Relaxed structures: W2Mo

Films of W2Mo with (010) faces were cut to different thicknesses. Each has the bulk's composition, and bare surfaces. Indices refer to the conventional cell of the ordered crystal (Fmmm). On the cubic axes of the simpler crystal in which Mo and W aren't told apart, (010) is of the type {110}. The in-plane lattice was held at the bulk's, and all atoms relaxed.

W2Mo (Fmmm), relaxed in PBE (VASP):
{"group": "Fmmm", "cell": {"a": 3.176, "b": 4.507, "c": 13.454}, "sites": [["Mo", "4a", 0, 0, 0], ["W", "8i", 0, 0, 0.3336]]}

The (010) surface of W2Mo (Fmmm), 4.5 Å film, relaxed in PBE (VASP):
6
Lattice="6.9121 0 0 -0.7298 3.0913 0 0 0 15.2535" pbc="T T F"
W 2.183 0.515 6.595
Mo -0.365 1.546 6.606
W 3.999 2.576 6.595
Mo 0 0 8.647
W 4.364 1.03 8.658
W 1.818 2.061 8.658

The (010) surface of W2Mo (Fmmm), 6.8 Å film, relaxed in PBE (VASP):
9
Lattice="6.9121 0 0 -0.7298 3.0913 0 0 0 17.5071" pbc="T T F"
W 2.179 0.515 6.579
Mo -0.365 1.546 6.577
W 4.003 2.577 6.579
Mo 0 0 8.754
W 4.371 1.032 8.754
W 1.812 2.059 8.754
W 2.179 0.515 10.928
Mo -0.365 1.546 10.93
W 4.003 2.577 10.928

The (010) surface of W2Mo (Fmmm), 9.0 Å film, relaxed in PBE (VASP):
12
Lattice="6.9121 0 0 -0.7298 3.0913 0 0 0 19.7606" pbc="T T F"
W 2.191 0.517 6.575
Mo -0.365 1.546 6.583
W 3.991 2.574 6.575
Mo 0 0 8.743
W 4.368 1.031 8.751
W 1.814 2.06 8.751
W 2.179 0.514 11.01
Mo -0.365 1.546 11.018
W 4.003 2.577 11.01
Mo 0 0 13.177
W 4.356 1.028 13.186
W 1.826 2.063 13.186

The (010) surface of W2Mo (Fmmm), 11.3 Å film, relaxed in PBE (VASP):
15
Lattice="6.9121 0 0 -0.7298 3.0913 0 0 0 22.0142" pbc="T T F"
W 2.187 0.516 6.587
Mo -0.365 1.546 6.595
W 3.995 2.575 6.587
Mo 0 0 8.745
W 4.368 1.031 8.751
W 1.814 2.06 8.751
W 2.178 0.514 11.007
Mo -0.365 1.546 11.007
W 4.004 2.577 11.007
Mo 0 0 13.269
W 4.368 1.031 13.264
W 1.814 2.06 13.264
W 2.187 0.516 15.427
Mo -0.365 1.546 15.419
W 3.995 2.575 15.427
